Relaxed structures: Mg3La2Zn3

Films of Mg3La2Zn3 with (11-20) faces were cut to different thicknesses. Each has the bulk's composition, and bare surfaces. The in-plane lattice was held at the bulk's, and all atoms relaxed.

The (11-20) surface of Mg3La2Zn3 (R3m), 5.0 Å film, relaxed in r2SCAN:
16
Lattice="8.7714 0.0004 0 -2.9264 8.2724 0 0 0 15.5056" pbc="T T F"
Mg -1.419 7.325 5.862
Zn 7.476 1.065 6.311
Zn 4.574 3.119 6.431
Zn 1.496 5.259 6.502
Mg 4.454 6.133 6.522
Mg 1.629 2.221 6.584
La 4.565 0.061 6.744
La -1.334 4.12 6.897
La -2.797 8.256 8.609
La 3.102 4.197 8.762
Mg 0.166 6.357 8.922
Zn 2.959 1.123 9.003
Mg 5.917 1.997 8.983
Zn 3.111 7.255 9.075
Zn 6.013 5.202 9.195
Mg 0.044 3.189 9.644

The (11-20) surface of Mg3La2Zn3 (R3m), 5.0 Å film, relaxed in PBEsol:
16
Lattice="8.6753 0 0 -2.8948 8.1829 0 0 0 15.5056" pbc="T T F"
Mg -1.342 7.192 5.849
Zn 7.332 1.101 6.298
Zn 4.572 3.054 6.409
Mg 1.609 2.196 6.531
Zn 1.445 5.227 6.464
Mg 4.394 6.078 6.471
La 4.512 0.058 6.819
La -1.316 4.079 6.972
La -2.763 8.17 8.533
La 3.065 4.149 8.687
Zn 2.892 1.136 9.041
Mg 5.841 1.986 9.035
Mg 0.162 6.287 8.975
Zn 3.124 7.146 9.096
Zn 5.884 5.192 9.207
Mg 0.106 3.101 9.656

The (11-20) surface of Mg3La2Zn3 (R3m), 7.5 Å film, relaxed in r2SCAN:
24
Lattice="8.7714 0.0004 0 -2.9264 8.2724 0 0 0 18.0112" pbc="T T F"
Mg -1.662 7.534 5.909
La -1.383 4.153 6.376
La 4.582 0.042 6.525
Zn 4.505 3.125 6.542
Zn 7.563 1.059 6.59
Mg 1.723 2.191 6.628
Zn 1.53 5.202 6.662
Mg 4.465 6.126 6.696
Zn 3.081 1.081 9.006
Mg 5.956 2.058 9.006
Mg 0.079 3.164 9.006
La 3.146 4.194 9.006
Zn 6.139 5.045 9.006
Mg 0.111 6.319 9.006
Zn 3.015 7.287 9.006
La -2.776 8.171 9.006
Zn 1.53 5.202 11.349
Mg 4.465 6.126 11.315
Zn 7.563 1.059 11.421
Mg 1.723 2.191 11.383
La 4.582 0.042 11.487
Zn 4.505 3.125 11.469
La -1.383 4.153 11.635
Mg -1.662 7.534 12.103

The (11-20) surface of Mg3La2Zn3 (R3m), 7.5 Å film, relaxed in PBEsol:
24
Lattice="8.6753 0 0 -2.8948 8.1829 0 0 0 18.0112" pbc="T T F"
Mg -1.572 7.402 5.998
La -1.378 4.088 6.423
La 4.543 0.058 6.566
Zn 7.484 1.034 6.608
Mg 1.694 2.171 6.633
Zn 4.44 3.102 6.553
Zn 1.491 5.163 6.692
Mg 4.407 6.072 6.708
Zn 3.045 1.071 9.006
Mg 5.883 2.041 9.006
Mg 0.086 3.128 9.006
La 3.108 4.153 9.006
Zn 6.063 5.001 9.006
Mg 0.097 6.266 9.006
Zn 2.976 7.209 9.006
La -2.753 8.086 9.006
Zn 1.491 5.163 11.319
Mg 4.407 6.072 11.303
La 4.543 0.058 11.446
Zn 7.484 1.034 11.403
Mg 1.694 2.171 11.378
Zn 4.44 3.102 11.459
La -1.378 4.088 11.588
Mg -1.572 7.402 12.014

The (11-20) surface of Mg3La2Zn3 (R3m), 10.0 Å film, relaxed in r2SCAN:
32
Lattice="8.7714 0.0004 0 -2.9264 8.2724 0 0 0 20.5168" pbc="T T F"
Mg -2.037 7.813 5.521
La -1.322 4.338 6.375
La 1.524 8.226 6.466
Zn 7.296 1.249 6.564
Mg 1.806 2.285 6.559
Zn 4.724 2.999 6.65
Mg 4.396 6.011 6.578
Zn 1.58 5.187 6.711
La -2.779 8.156 8.744
Zn 3.03 7.23 8.898
Zn 3.06 1.023 8.998
Mg 0.102 3.155 8.982
Mg 5.997 2.03 9.086
La 3.223 4.141 9.082
Zn 6.228 5.061 9.094
Mg 0.205 6.247 9.052
La 4.687 0.005 11.435
Zn 7.691 0.925 11.423
Mg 4.534 6.166 11.431
Mg 1.668 2.111 11.465
Zn 1.597 5.16 11.519
Mg -1.361 7.291 11.535
Zn 4.493 3.094 11.619
La -1.316 4.02 11.773
Zn 3.043 1.051 13.806
Mg 5.86 1.875 13.939
Zn 3.261 7.136 13.867
Zn 5.832 5.385 13.952
Mg 0.343 6.421 13.958
La 0.141 0.201 14.141
La 2.987 4.09 14.051
Mg -0.574 3.677 14.996

The (11-20) surface of Mg3La2Zn3 (R3m), 10.0 Å film, relaxed in PBEsol:
32
Lattice="8.6753 0 0 -2.8948 8.1829 0 0 0 20.5168" pbc="T T F"
Mg -1.772 7.557 5.704
La -1.336 4.22 6.451
La 1.552 8.18 6.542
Zn 7.281 1.176 6.572
Mg 1.738 2.234 6.589
Zn 4.591 3.011 6.64
Mg 4.357 6.004 6.617
Zn 1.535 5.148 6.695
La -2.772 8.09 8.796
Zn 3.012 1.028 9.027
Mg 0.097 3.122 9.021
Mg 0.179 6.205 9.024
Zn 2.985 7.182 8.962
Mg 5.901 2.025 9.081
La 3.154 4.125 9.061
Zn 6.122 5.027 9.104
Zn 7.569 0.936 11.413
Mg 4.454 6.116 11.436
La 4.601 0.034 11.456
Mg 1.626 2.114 11.492
Zn 1.564 5.12 11.49
Mg -1.35 7.214 11.496
Zn 4.432 3.091 11.555
La -1.325 3.998 11.721
Zn 2.982 1.056 13.822
Mg 5.804 1.912 13.899
Zn 5.833 5.268 13.945
Mg 0.291 6.326 13.927
Zn 3.144 7.102 13.877
La 3 4.088 13.975
La 0.111 0.129 14.066
Mg -0.325 3.465 14.813

The (11-20) surface of Mg3La2Zn3 (R3m), 12.5 Å film, relaxed in r2SCAN:
40
Lattice="8.7714 0.0004 0 -2.9264 8.2724 0 0 0 23.0224" pbc="T T F"
Mg -1.968 7.758 5.579
La -1.338 4.3 6.299
Zn 7.354 1.209 6.531
Mg 1.801 2.263 6.527
La 1.538 8.26 6.471
Zn 4.639 3.058 6.587
Mg 4.394 6.065 6.57
Zn 1.578 5.184 6.666
La -2.833 8.185 8.816
Mg 0.132 3.147 8.901
Zn 6.143 5.111 8.922
Zn 3.005 7.25 8.908
Zn 3.029 1.039 9.036
Mg 5.971 2.034 9.015
Mg 0.166 6.265 8.989
La 3.19 4.185 9.083
La 4.685 0.004 11.511
Zn 7.701 1.014 11.511
Mg 1.67 2.123 11.511
Zn 4.544 3.038 11.511
La -1.395 4.1 11.511
Zn 1.491 5.16 11.511
Mg 4.528 6.215 11.511
Mg -1.322 7.325 11.511
La 3.19 4.185 13.94
Zn 3.029 1.039 13.986
Mg 5.971 2.034 14.007
Mg 0.166 6.265 14.033
Mg 0.132 3.147 14.121
Zn 6.143 5.111 14.101
Zn 3.005 7.25 14.115
La -2.833 8.185 14.207
Zn 4.639 3.058 16.435
Zn 1.578 5.184 16.357
Zn 7.354 1.209 16.491
Mg 1.801 2.263 16.495
Mg 4.394 6.065 16.452
La 1.538 8.26 16.552
La -1.338 4.3 16.724
Mg -1.968 7.758 17.444

The (11-20) surface of Mg3La2Zn3 (R3m), 12.5 Å film, relaxed in PBEsol:
40
Lattice="8.6753 0 0 -2.8948 8.1829 0 0 0 23.0224" pbc="T T F"
Mg -1.744 7.531 5.764
La -1.35 4.188 6.389
La 4.457 0.021 6.555
Zn 7.334 1.139 6.555
Mg 1.74 2.217 6.568
Zn 4.523 3.058 6.594
Mg 4.354 6.039 6.623
Zn 1.53 5.144 6.69
La -2.813 8.111 8.87
Mg 5.89 2.029 9.029
Mg 0.129 3.115 8.956
Zn 6.053 5.072 8.959
Mg 0.146 6.217 8.987
Zn 2.972 7.181 8.97
Zn 2.989 1.042 9.057
La 3.136 4.154 9.082
La 4.615 0.03 11.511
Zn 7.585 1.017 11.511
Mg 1.652 2.113 11.511
Zn 4.468 3.039 11.511
La -1.396 4.066 11.511
Zn 1.48 5.117 11.511
Mg 4.453 6.148 11.511
Mg -1.311 7.242 11.511
La 3.136 4.154 13.94
Zn 2.989 1.042 13.966
Mg 5.89 2.029 13.993
Mg 0.146 6.217 14.035
Mg 0.129 3.115 14.066
Zn 6.053 5.072 14.063
Zn 2.972 7.181 14.052
La -2.813 8.111 14.152
Zn 1.53 5.144 16.333
Zn 4.523 3.058 16.429
Mg 4.354 6.039 16.399
La 4.457 0.021 16.467
Zn 7.334 1.139 16.468
Mg 1.74 2.217 16.455
La -1.35 4.188 16.633
Mg -1.744 7.531 17.258
